Relaxed structures: In3GaAs2Sb2

In In3GaAs2Sb2, one In atom in 12 (site 2 of 2) was replaced by Al or Pb. All runs used one cell of 32 atoms, in which the atoms and the lattice relaxed.

In3GaAs2Sb2 (C2), relaxed in r2SCAN:
{"group": "C2", "cell": {"a": 13.819, "b": 6.237, "c": 6.231, "beta": 116.42}, "sites": [["As", "4c", 0.1199, 0.3865, 0.3817], ["Ga", "2b", 0, 0.6011, 0.5], ["In", "2a", 0, 0.1473, 0], ["In", "4c", 0.25, 0.6273, 0.2729], ["Sb", "4c", 0.1205, 0.862, 0.858]]}

In3GaAs2Sb2 (C2), relaxed in PBEsol:
{"group": "C2", "cell": {"a": 13.759, "b": 6.222, "c": 6.21, "beta": 116.56}, "sites": [["As", "4c", 0.12, 0.3865, 0.3813], ["Ga", "2b", 0, 0.6005, 0.5], ["In", "2a", 0, 0.1466, 0], ["In", "4c", 0.25, 0.6273, 0.273], ["Sb", "4c", 0.1206, 0.8625, 0.8578]]}

In3GaAs2Sb2 (C2), relaxed in r2SCAN+rVV10:
{"group": "C2", "cell": {"a": 13.75, "b": 6.208, "c": 6.203, "beta": 116.42}, "sites": [["As", "4c", 0.1198, 0.3865, 0.3816], ["Ga", "2b", 0, 0.6009, 0.5], ["In", "2a", 0, 0.1473, 0], ["In", "4c", 0.25, 0.6275, 0.2732], ["Sb", "4c", 0.1205, 0.8619, 0.8578]]}

In3GaAs2Sb2 (C2), relaxed in HSE06:
{"group": "C2", "cell": {"a": 13.835, "b": 6.231, "c": 6.226, "beta": 116.37}, "sites": [["As", "4c", 0.1202, 0.3859, 0.3815], ["Ga", "2b", 0, 0.6017, 0.5], ["In", "2a", 0, 0.1471, 0], ["In", "4c", 0.25, 0.6271, 0.2724], ["Sb", "4c", 0.1207, 0.8626, 0.8588]]}

Al substituting for In (site 2 of 2) in In3GaAs2Sb2 (C2), 1 in 12, relaxed in r2SCAN:
32
Lattice="-2.7864 6.2081 5.5394 2.7864 6.2081 -5.5394 -8.2649 0 -11.0318" pbc="T T T"
Ga -6.827 8.685 -13.781
In -4.145 5.386 -12.302
As -6.217 3.801 -11.844
As -6.183 10.037 -11.798
As -3.41 6.908 -10.264
In -5.393 2.313 -9.816
In -5.434 8.534 -9.751
Sb -7.615 0.846 -8.916
Sb -7.686 7.075 -8.922
Ga -2.755 5.579 -8.282
Sb -4.743 3.953 -7.635
Sb -4.68 10.101 -7.542
In -6.939 5.458 -6.755
As -2.193 6.976 -6.278
In -4.132 2.181 -5.516
Al -4.132 8.382 -5.516
As -6.072 6.976 -4.754
In -1.326 5.458 -4.276
Sb -3.585 10.101 -3.49
Sb -3.522 3.953 -3.396
Ga -5.51 5.579 -2.75
Sb -0.65 0.846 -2.116
Sb -0.579 7.075 -2.11
In -2.831 8.534 -1.28
In -2.872 2.313 -1.216
As -4.855 6.908 -0.768
In 0 5.288 0
In 0 11.506 0
As -2.048 3.801 0.812
As -2.082 10.037 0.766
In -4.119 5.386 1.27
Ga -1.438 8.685 2.749

Al substituting for In (site 2 of 2) in In3GaAs2Sb2 (C2), 1 in 12, relaxed in PBEsol:
32
Lattice="-2.773 6.1921 5.5228 2.773 6.1921 -5.5228 -8.2226 0 -10.9972" pbc="T T T"
Ga -6.791 8.665 -13.737
In -4.123 5.371 -12.264
As -6.185 3.791 -11.805
As -6.152 10.012 -11.758
As -3.392 6.889 -10.236
In -5.366 2.307 -9.786
In -5.405 8.512 -9.721
Sb -7.577 0.841 -8.886
Sb -7.647 7.055 -8.893
Ga -2.739 5.568 -8.256
Sb -4.718 3.94 -7.613
Sb -4.653 10.074 -7.52
In -6.904 5.443 -6.734
As -2.178 6.955 -6.257
In -4.111 2.179 -5.499
Al -4.111 8.363 -5.499
As -6.045 6.955 -4.74
In -1.319 5.443 -4.263
Sb -3.57 10.074 -3.477
Sb -3.504 3.94 -3.384
Ga -5.483 5.568 -2.741
Sb -0.646 0.841 -2.112
Sb -0.576 7.055 -2.104
In -2.817 8.512 -1.276
In -2.856 2.307 -1.211
As -4.83 6.889 -0.761
In 0 5.278 0
In 0 11.481 0
As -2.037 3.791 0.807
As -2.071 10.012 0.76
In -4.1 5.371 1.266
Ga -1.432 8.665 2.739

Al substituting for In (site 2 of 2) in In3GaAs2Sb2 (C2), 1 in 12, relaxed in r2SCAN+rVV10:
32
Lattice="-2.7743 6.1806 5.5146 2.7743 6.1806 -5.5146 -8.224 0 -10.9798" pbc="T T T"
Ga -6.79 8.647 -13.716
In -4.124 5.361 -12.243
As -6.187 3.783 -11.79
As -6.152 9.993 -11.743
As -3.392 6.876 -10.216
In -5.365 2.302 -9.772
In -5.406 8.495 -9.707
Sb -7.577 0.842 -8.873
Sb -7.65 7.044 -8.879
Ga -2.74 5.556 -8.242
Sb -4.72 3.936 -7.601
Sb -4.655 10.057 -7.508
In -6.906 5.434 -6.722
As -2.182 6.945 -6.25
In -4.112 2.171 -5.49
Al -4.112 8.346 -5.49
As -6.042 6.945 -4.73
In -1.318 5.434 -4.258
Sb -3.569 10.057 -3.472
Sb -3.504 3.936 -3.379
Ga -5.484 5.556 -2.737
Sb -0.647 0.842 -2.107
Sb -0.574 7.044 -2.1
In -2.818 8.495 -1.273
In -2.859 2.302 -1.208
As -4.832 6.876 -0.764
In 0 5.264 0
In 0 11.454 0
As -2.037 3.783 0.81
As -2.072 9.993 0.763
In -4.1 5.361 1.264
Ga -1.434 8.647 2.736

Al substituting for In (site 2 of 2) in In3GaAs2Sb2 (C2), 1 in 12, relaxed in HSE06:
32
Lattice="-2.7839 6.203 5.5351 2.7839 6.203 -5.5351 -8.2843 0 -11.0366" pbc="T T T"
Ga -6.849 8.674 -13.784
In -4.161 5.384 -12.304
As -6.233 3.801 -11.841
As -3.424 6.906 -10.268
In -5.411 2.313 -9.814
In -5.45 8.526 -9.752
Sb -7.63 0.841 -8.923
Sb -7.698 7.065 -8.929
Ga -2.764 5.572 -8.282
Sb -4.757 3.947 -7.635
Sb -4.698 10.089 -7.543
In -6.951 5.453 -6.764
As -8.984 3.829 -6.261
As -2.195 6.972 -6.274
In -4.142 2.182 -5.518
Al -4.142 8.379 -5.518
As 0.7 3.829 -4.775
As -6.089 6.972 -4.762
In -1.333 5.453 -4.273
Sb -3.587 10.089 -3.494
Sb -3.527 3.947 -3.402
Ga -5.52 5.572 -2.754
Sb -0.654 0.841 -2.114
Sb -0.586 7.065 -2.107
In -2.834 8.526 -1.285
In -2.873 2.313 -1.223
As -4.86 6.906 -0.768
In 0 5.285 0
In 0 11.498 0
As -2.051 3.801 0.805
In -4.123 5.384 1.267
Ga -1.436 8.674 2.747

Pb substituting for In (site 2 of 2) in In3GaAs2Sb2 (C2), 1 in 12, relaxed in r2SCAN:
32
Lattice="-2.8357 6.2695 5.5888 2.8357 6.2695 -5.5888 -8.2992 0 -11.0736" pbc="T T T"
Sb -4.909 7.14 -14.531
In -4.19 5.492 -12.36
As -6.221 3.851 -11.867
As -6.246 10.1 -11.892
As -3.387 6.998 -10.323
In -5.502 2.343 -9.802
In -5.456 8.601 -9.843
Sb -7.682 7.128 -8.938
Ga -2.737 5.637 -8.349
Ga -9.683 8.764 -8.27
Sb -4.747 4.01 -7.657
Sb -4.781 10.341 -7.728
In -7.023 5.44 -6.779
As -1.955 6.92 -6.391
In -4.15 2.217 -5.537
Pb -4.15 8.455 -5.537
As -6.344 6.92 -4.683
In -1.276 5.44 -4.294
Sb -3.552 4.01 -3.416
Sb -3.518 10.341 -3.346
Ga 1.384 8.764 -2.804
Ga -5.562 5.637 -2.724
Sb -0.617 7.128 -2.136
In -2.797 2.343 -1.271
In -2.843 8.601 -1.23
As -4.912 6.998 -0.75
In 0 5.35 0
In 0 11.611 0
As -2.078 3.851 0.794
As -2.053 10.1 0.819
In -4.109 5.492 1.286
Sb -3.39 7.14 3.457

Pb substituting for In (site 2 of 2) in In3GaAs2Sb2 (C2), 1 in 12, relaxed in PBEsol:
32
Lattice="-2.8236 6.2442 5.5661 2.8236 6.2442 -5.5661 -8.2535 0 -11.0233" pbc="T T T"
Sb -4.875 7.107 -14.469
In -4.167 5.467 -12.304
As -6.188 3.835 -11.811
As -6.208 10.062 -11.835
As -3.366 6.97 -10.282
In -5.467 2.33 -9.76
In -5.428 8.56 -9.8
Sb -7.645 7.097 -8.897
Ga -2.728 5.614 -8.312
Ga -9.636 8.729 -8.231
Sb -4.757 10.303 -7.701
Sb -4.722 3.99 -7.622
In -6.983 5.419 -6.749
As -1.956 6.9 -6.355
In -4.127 2.208 -5.512
Pb -4.127 8.44 -5.512
As -6.297 6.9 -4.668
In -1.27 5.419 -4.274
Sb -3.531 3.99 -3.401
Sb -3.496 10.303 -3.323
Ga 1.383 8.729 -2.792
Ga -5.525 5.614 -2.711
Sb -0.608 7.097 -2.126
In -2.786 2.33 -1.264
In -2.826 8.56 -1.223
As -4.887 6.97 -0.741
In 0 5.329 0
In 0 11.561 0
As -2.065 3.835 0.788
As -2.045 10.062 0.811
In -4.086 5.467 1.281
Sb -3.379 7.107 3.446

Pb substituting for In (site 2 of 2) in In3GaAs2Sb2 (C2), 1 in 12, relaxed in r2SCAN+rVV10:
32
Lattice="-2.8234 6.2398 5.5621 2.8234 6.2398 -5.5621 -8.2536 0 -11.0159" pbc="T T T"
Sb -4.881 7.107 -14.455
In -4.164 5.465 -12.296
As -6.187 3.833 -11.806
As -6.212 10.051 -11.831
As -3.366 6.966 -10.272
In -5.472 2.331 -9.752
In -5.423 8.56 -9.793
Sb -7.639 7.094 -8.889
Ga -2.722 5.611 -8.31
Ga -9.629 8.723 -8.226
Sb -4.752 10.292 -7.686
Sb -4.72 3.993 -7.618
In -6.987 5.412 -6.741
As -1.94 6.887 -6.361
In -4.127 2.207 -5.508
Pb -4.127 8.409 -5.508
As -6.313 6.887 -4.655
In -1.267 5.412 -4.275
Sb -3.534 3.993 -3.398
Sb -3.501 10.292 -3.33
Ga 1.375 8.723 -2.79
Ga -5.531 5.611 -2.706
Sb -0.615 7.094 -2.126
In -2.781 2.331 -1.264
In -2.83 8.56 -1.223
As -4.887 6.966 -0.744
In 0 5.326 0
In 0 11.556 0
As -2.067 3.833 0.79
As -2.041 10.051 0.815
In -4.089 5.465 1.28
Sb -3.372 7.107 3.439
